Relaxed structures: SrRu2O6

In SrRu2O6, one O atom in 18 was replaced by N or P. All runs used one cell of 27 atoms, in which the atoms and the lattice relaxed.

SrRu2O6 (P-31m), relaxed in BEEF-vdW (VASP):
{"group": "P-31m", "cell": {"a": 5.324, "c": 5.214}, "sites": [["O", "6k", 0, 0.3834, 0.301], ["Ru", "2d", "1/3", "2/3", 0.5], ["Sr", "1a", 0, 0, 0]]}

N substituting for O in SrRu2O6 (P-31m), 1 in 18, relaxed in r2SCAN (our DFT code):
27
Lattice="2.599 -4.5579 -5.1142 -5.2693 0 -5.1508 2.599 4.5579 -5.1142" pbc="T T T"
O -1.67 -2.789 -11.786
O 3.169 0 -11.77
O -1.67 2.789 -11.786
Sr -0.026 0 -10.316
Sr 5.1 0 -10.309
O 1.618 -2.806 -8.741
O -1.045 -1.712 -8.734
O -3.283 0 -8.699
O 1.932 0 -8.655
O -1.045 1.712 -8.734
O 1.618 2.806 -8.741
Ru -0.045 -3.062 -7.785
Ru -0.045 3.062 -7.785
Ru -2.664 -1.517 -7.703
Ru 2.564 -1.523 -7.668
Ru -2.664 1.517 -7.703
Ru 2.564 1.523 -7.668
O -1.637 -2.772 -6.669
O -1.637 2.772 -6.669
O 1.012 -1.838 -6.583
O -2.106 0 -6.643
O 3.147 0 -6.632
O 1.012 1.838 -6.583
Sr 0.008 0 -5.209
O 1.62 -2.836 -3.53
N -3.176 0 -3.523
O 1.62 2.836 -3.53

N substituting for O in SrRu2O6 (P-31m), 1 in 18, relaxed in PBEsol (our DFT code):
27
Lattice="2.5941 -4.5508 -5.0744 -5.2522 0 -5.1071 2.5941 4.5508 -5.0744" pbc="T T T"
O -1.664 -2.791 -11.693
O 3.173 0 -11.677
O -1.664 2.791 -11.693
Sr -0.025 0 -10.233
Sr 5.1 0 -10.224
O 1.617 -2.801 -8.676
O -1.037 -1.708 -8.67
O -1.037 1.708 -8.67
O 1.617 2.801 -8.676
O -3.272 0 -8.637
O 1.927 0 -8.591
Ru -0.04 -3.053 -7.718
Ru -0.04 3.053 -7.718
Ru -2.652 -1.514 -7.641
Ru 2.561 -1.519 -7.608
Ru -2.652 1.514 -7.641
Ru 2.561 1.519 -7.608
O -1.631 -2.774 -6.61
O -2.091 0 -6.587
O 3.146 0 -6.572
O -1.631 2.774 -6.61
O 1.008 -1.828 -6.525
O 1.008 1.828 -6.525
Sr 0.006 0 -5.162
O 1.618 -2.835 -3.507
N -3.169 0 -3.499
O 1.618 2.835 -3.507

N substituting for O in SrRu2O6 (P-31m), 1 in 18, relaxed in BEEF-vdW (VASP):
27
Lattice="2.6384 -4.6154 -5.2134 -5.3398 0 -5.2459 2.6384 4.6154 -5.2134" pbc="T T T"
O -1.691 -2.836 -12.024
O 3.23 0 -11.993
O -1.691 2.836 -12.024
Sr -0.028 0 -10.501
Sr 5.182 0 -10.499
O 1.64 -2.844 -8.902
O -1.056 -1.743 -8.898
O -3.317 0 -8.865
O -1.056 1.743 -8.898
O 1.64 2.844 -8.902
O 1.966 0 -8.826
Ru -0.041 -3.101 -7.923
Ru -0.041 3.101 -7.923
Ru -2.696 -1.538 -7.848
Ru 2.604 -1.542 -7.818
Ru -2.696 1.538 -7.848
Ru 2.604 1.542 -7.818
O -1.665 -2.817 -6.8
O -2.115 0 -6.781
O 3.211 0 -6.774
O -1.665 2.817 -6.8
O 1.03 -1.839 -6.72
O 1.03 1.839 -6.72
Sr 0.013 0 -5.295
O 1.643 -2.868 -3.602
N -3.219 0 -3.564
O 1.643 2.868 -3.602

P substituting for O in SrRu2O6 (P-31m), 1 in 18, relaxed in r2SCAN (our DFT code):
27
Lattice="2.3113 -4.5951 -4.9305 -5.648 0 -5.4825 2.3113 4.5951 -4.9305" pbc="T T T"
O 0.004 -1.531 -11.883
O 0.004 1.531 -11.883
O -2.552 -2.749 -11.789
O -2.552 2.749 -11.789
O 2.103 0 -11.586
Sr 3.985 0 -10.095
Sr -0.28 0 -10.044
O 1.202 -2.844 -8.674
O 1.202 2.844 -8.674
O -1.391 -1.625 -8.609
O 1.794 0 -8.63
O -1.391 1.625 -8.609
O -3.669 0 -8.465
Ru -0.544 -3.197 -7.926
Ru -0.544 3.197 -7.926
Ru -3.192 -1.653 -7.781
Ru -3.192 1.653 -7.781
Ru 2.061 -1.546 -7.458
Ru 2.061 1.546 -7.458
O 0.504 -1.979 -6.541
O 0.504 1.979 -6.541
O 2.408 0 -6.316
O -2.463 0 -6.072
Sr 0.24 0 -4.977
P -3.306 0 -4.744
O 1.459 -2.715 -3.47
O 1.459 2.715 -3.47

P substituting for O in SrRu2O6 (P-31m), 1 in 18, relaxed in PBEsol (our DFT code):
27
Lattice="2.2981 -4.5656 -4.8692 -5.644 0 -5.4276 2.2981 4.5656 -4.8692" pbc="T T T"
O 0.014 -1.503 -11.75
O 0.014 1.503 -11.75
O -2.558 -2.734 -11.63
O -2.558 2.734 -11.63
O 2.12 0 -11.427
Sr -0.286 0 -9.917
Sr 3.968 0 -9.94
O 1.2 -2.839 -8.561
O 1.2 2.839 -8.561
O -1.422 -1.626 -8.523
O 1.74 0 -8.522
O -1.422 1.626 -8.523
O -3.715 0 -8.42
Ru -0.549 -3.186 -7.829
Ru -0.549 3.186 -7.829
Ru -3.186 -1.618 -7.668
Ru -3.186 1.618 -7.668
Ru 2.06 -1.546 -7.368
Ru 2.06 1.546 -7.368
O 0.47 -1.944 -6.472
O 0.47 1.944 -6.472
O 2.404 0 -6.244
O -2.497 0 -6.092
Sr 0.215 0 -4.942
P -3.379 0 -4.736
O 1.47 -2.715 -3.397
O 1.47 2.715 -3.397

P substituting for O in SrRu2O6 (P-31m), 1 in 18, relaxed in BEEF-vdW (VASP):
27
Lattice="2.3442 -4.6602 -5.0369 -5.7251 0 -5.5992 2.3442 4.6602 -5.0369" pbc="T T T"
O -2.586 -2.802 -12.07
O -0.005 -1.55 -12.147
O -0.005 1.55 -12.147
O -2.586 2.802 -12.07
O 2.146 0 -11.827
Sr -0.333 0 -10.273
Sr 4.057 0 -10.312
O 1.217 -2.905 -8.829
O -1.409 -1.679 -8.811
O 1.777 0 -8.805
O -1.409 1.679 -8.811
O 1.217 2.905 -8.829
O -3.683 0 -8.652
Ru -0.549 -3.256 -8.087
Ru -0.549 3.256 -8.087
Ru -3.233 -1.691 -7.969
Ru -3.233 1.691 -7.969
Ru 2.084 -1.564 -7.619
Ru 2.084 1.564 -7.619
O 0.518 -1.973 -6.683
O 0.518 1.973 -6.683
O 2.473 0 -6.466
O -2.448 0 -6.118
Sr 0.241 0 -5.082
P -3.354 0 -4.83
O 1.476 -2.762 -3.551
O 1.476 2.762 -3.551
